Relaxed structures: SnSiGe2

Biaxial strain was applied to SnSiGe2 in the (0001) plane. Positive strain is tensile. Indices refer to the conventional cell of the ordered crystal (R3m). On the cubic axes of the simpler crystal in which Si and Sn aren't told apart, (0001) is of the type {111}. The atoms and the rest of the lattice relaxed, so that the only stress is the imposed one.

SnSiGe2 (R3m), -1% biaxial strain in the (0001) plane, relaxed in PBEsol (VASP):
{"group": "R3m", "cell": {"a": 4.076, "c": 40.673}, "sites": [["Ge", "3a", 0, 0, 0.1941], ["Ge", "3a", 0, 0, 0.4382], ["Ge", "3a", 0, 0, 0.6815], ["Ge", "3a", 0, 0, 0.9376], ["Si", "3a", 0, 0, 0.2528], ["Si", "3a", 0, 0, 0.9968], ["Sn", "3a", 0, 0, 0.5025], ["Sn", "3a", 0, 0, 0.7465]]}

SnSiGe2 (R3m), -2% biaxial strain in the (0001) plane, relaxed in PBEsol (VASP):
{"group": "R3m", "cell": {"a": 4.035, "c": 40.871}, "sites": [["Ge", "3a", 0, 0, 0.1944], ["Ge", "3a", 0, 0, 0.4384], ["Ge", "3a", 0, 0, 0.6815], ["Ge", "3a", 0, 0, 0.9378], ["Si", "3a", 0, 0, 0.2528], ["Si", "3a", 0, 0, 0.9967], ["Sn", "3a", 0, 0, 0.5023], ["Sn", "3a", 0, 0, 0.7462]]}

SnSiGe2 (R3m), -3% biaxial strain in the (0001) plane, relaxed in PBEsol (VASP):
{"group": "R3m", "cell": {"a": 3.994, "c": 41.132}, "sites": [["Ge", "3a", 0, 0, 0.1948], ["Ge", "3a", 0, 0, 0.4386], ["Ge", "3a", 0, 0, 0.6816], ["Ge", "3a", 0, 0, 0.938], ["Si", "3a", 0, 0, 0.2527], ["Si", "3a", 0, 0, 0.9965], ["Sn", "3a", 0, 0, 0.502], ["Sn", "3a", 0, 0, 0.7458]]}

SnSiGe2 (R3m), -3% biaxial strain in the (0001) plane, other dimensions held, relaxed in PBEsol (VASP):
{"group": "R3m", "cell": {"a": 3.994, "c": 40.487}, "sites": [["Ge", "3a", 0, 0, 0.1946], ["Ge", "3a", 0, 0, 0.4384], ["Ge", "3a", 0, 0, 0.6814], ["Ge", "3a", 0, 0, 0.9378], ["Si", "3a", 0, 0, 0.2529], ["Si", "3a", 0, 0, 0.9967], ["Sn", "3a", 0, 0, 0.5022], ["Sn", "3a", 0, 0, 0.7459]]}
